Computed properties of PdMgSn (F-43m)

This crystal was built from PdAl2 (Fm-3m) by replacing 50% of the Al by Sn in an ordered pattern, then replacing Al by Mg.

Structure relaxed by r2SCAN in our DFT code. Also run on that structure: RPA@r2SCAN (VASP). Relaxed separately: the hybrid HSE06 (our DFT code) and PBEsol (our DFT code).

Computing times, on virtual CPUs of a shared Intel Xeon server
Method | k-points | One run
r2SCAN (our DFT code) | 11×11×11 | 42 s on 1 CPU
r2SCAN (VASP) | 11×11×11 | not given
PBEsol (our DFT code) | 11×11×11 | 35 s on 1 CPU
MS-B86bl (VASP) | 11×11×11 | not given
r2SCAN+D3(BJ)-ATM (our DFT code) | 11×11×11 | 37 s on 1 CPU
HSE03 (our DFT code) | 9×9×9 | 58 s on 4 CPUs
HSE06 (our DFT code) | 9×9×9 | 57 s on 4 CPUs
RPA@r2SCAN (VASP) | n/a | not given
One run is the wall time to compute the 3-atom cell from scratch, at fixed geometry with those k-points, plus any analysis of its bands, orbitals and charges, which differs between methods. The RPA's time for a cell covers about twenty starts of its program, on the primitive cell and several k-meshes, which count as one run.

The RPA's numerical error is about 5 meV per atom in a crystal with a clear gap and 15 in one without, or at times three times that, so it doesn't resolve smaller differences. The Fermi velocity is from interpolated bands, which at times puts it 10 to 20% too low. HSE06 tends to make a metal's bands too wide and its moments too large, so a GGA is often nearer to measurement. The density of states is a broadened average over interpolated bands, and can be 20% or more from the value at the Fermi level itself.

The crystal is cubic (F-43m). Its primitive cell in JSON:
{"lattice_angstrom": [[0.0, 3.1507, 3.1507], [3.1507, 0.0, 3.1507], [3.1507, 3.1507, 0.0]], "species": ["Sn", "Mg", "Pd"], "fractional": [[0.25, 0.25, 0.25], [0.75, 0.75, 0.75], [0.0, 0.0, 0.0]]}

Property | r2SCAN | HSE06 | PBEsol | RPA@r2SCAN
Formation energy (eV/atom) | −0.552 | −0.637 | −0.558 | −0.558
Volume per atom (Å³) | 20.85 | 20.87 | 20.59 | n/a
Bulk modulus (GPa) | n/a | 84 | 86 | n/a
Density of states at E_F (states/eV per atom) | 0.41 | 0.37 | 0.43 | n/a
Shear modulus (GPa) | n/a | 28 | 30 | n/a
Debye temperature from elasticity (K) | n/a | 252 | 257 | n/a
Highest phonon at Γ (cm⁻¹) | 226 | 226 | 229 | n/a
Mean Fermi velocity (10⁵ m/s) | 10.3 | 11.6 | 9.9 | n/a

It has no band gap in r2SCAN. It has none in HSE03 or HSE06 either.

At 0 K, r2SCAN finds no imaginary vibration at the zone centre.